Relaxed structures: Cu2CdGeTe4

In Cu2CdGeTe4, every Cd atom was replaced by Ca or Hg. Each began in the structure of Cu2CdGeTe4, and the atoms and the lattice relaxed within its symmetry.

Cu2CdGeTe4 (I-42m), relaxed in MS0 (VASP):
{"group": "I-42m", "cell": {"a": 6.126, "c": 11.942}, "sites": [["Cd", "2a", 0, 0, 0], ["Cu", "4d", 0, 0.5, 0.25], ["Ge", "2b", 0, 0, 0.5], ["Te", "8i", 0.2366, 0.2366, 0.6391]]}

Cu2CdGeTe4 (I-42m), relaxed in LDA (CP2K):
{"group": "I-42m", "cell": {"a": 6.097, "c": 11.888}, "sites": [["Cd", "2a", 0, 0, 0], ["Cu", "4d", 0, 0.5, 0.25], ["Ge", "2b", 0, 0, 0.5], ["Te", "8i", 0.2374, 0.2374, 0.6383]]}

Cu2CaGeTe4 (I-42m), relaxed in LDA (CP2K):
{"group": "I-42m", "cell": {"a": 6.396, "c": 11.38}, "sites": [["Ca", "2a", 0, 0, 0], ["Cu", "4d", 0, 0.5, 0.25], ["Ge", "2b", 0, 0, 0.5], ["Te", "8i", 0.2228, 0.2228, 0.6447]]}

Cu2HgGeTe4 (I-42m), relaxed in MS0 (VASP):
{"group": "I-42m", "cell": {"a": 6.11, "c": 11.935}, "sites": [["Cu", "4d", 0, 0.5, 0.25], ["Ge", "2b", 0, 0, 0.5], ["Hg", "2a", 0, 0, 0], ["Te", "8i", 0.2382, 0.2382, 0.639]]}

Cu2HgGeTe4 (I-42m), relaxed in LDA (CP2K):
{"group": "I-42m", "cell": {"a": 6.103, "c": 11.877}, "sites": [["Cu", "4d", 0, 0.5, 0.25], ["Ge", "2b", 0, 0, 0.5], ["Hg", "2a", 0, 0, 0], ["Te", "8i", 0.2369, 0.2369, 0.6387]]}
